Orthorhombic Ca2CoCuN2 from first principles

The starting structure is a calculated one, made by putting other elements into a structure from the Materials Project or the Crystallography Open Database and relaxing it with the learned potential PET-OMat.

Method
We optimised the atoms and lattice with plane-wave r2SCAN in VASP, keeping the symmetry. We then ran the hybrid HSE06 (VASP) on the result. For comparison we relaxed it with PBEsol (VASP).

Computing times, on virtual CPUs of a shared AMD EPYC server
Method | k-points | One run
r2SCAN (VASP) | 7×7×5 | not given
PBEsol (VASP) | 7×7×5 | not given
HSE06 (VASP) | 4×4×3 | not given
PBEsol+DMFT (w2dynamics) | 10×10×6 | 12 min on 8 CPUs
One run is the wall time to compute the 12-atom cell from scratch, at fixed geometry with those k-points, plus any analysis of its bands, orbitals and charges, which differs between methods. DMFT's k-points and times are for primitive cells, which can have fewer atoms, and one run covers its bands and all the iterations of its loop.

The density of states is a broadened average over interpolated bands, and can be 20% or more from the value at the Fermi level itself. Bulk Ca2CoCuN2 was computed with one antiparallel order, which can lower its symmetry. At its relaxed geometry under PBEsol, the parallel order ends about 30 meV per magnetic atom higher, and no other order was tried. That test may not hold for r2SCAN, which finds much larger moments.

Structure
data_Ca2CoCuN2
_symmetry_space_group_name_H-M 'Pmmm'
_symmetry_Int_Tables_number 47
_cell_length_a 3.545
_cell_length_b 3.704
_cell_length_c 6.909
_cell_angle_alpha 90
_cell_angle_beta 90
_cell_angle_gamma 90
loop_
_atom_site_label
_atom_site_fract_x
_atom_site_fract_y
_atom_site_fract_z
N1 0.5 0 0
N2 0 0.5 0.5
Ca1 0 0 0.2481
Co1 0.5 0.5 0.5
Cu1 0.5 0.5 0

Stability
At 0 K, the machine-learned potential PET-OMat-S finds no imaginary vibration in a supercell of 48 atoms.

Properties
Property | r2SCAN | HSE06 | PBEsol
Band gap (eV) | 0.49 | 1.38 | 0.00
Formation energy (eV/atom) | −0.707 | n/a | −0.658
Volume per atom (Å³) | 15.12 | n/a | 14.62
Density of states within 0.4 eV of E_F (states/eV per atom) | n/a | n/a | 0.44

In r2SCAN the valence edge is mainly Cu d and N p; the conduction edge is mainly Ca d, Cu p and Co p. All-electron LDA in the program FLEUR disagrees on the density of states within 0.4 eV of E_F, giving 0.56 states/eV per atom. Dynamical mean-field theory (PBEsol+DMFT in w2dynamics; U = 8.1 eV and J = 0.88 eV on Co d; a static U of 6 eV on N p) describes the paramagnet at 600 K. Such results depend on U and J, and some true Mott insulators stay metals. The paramagnet is a bad metal, in which d electrons of Co scatter too strongly to form quasiparticles, so it has no mass enhancement. It has unscreened d moments of up to 1.7 μB.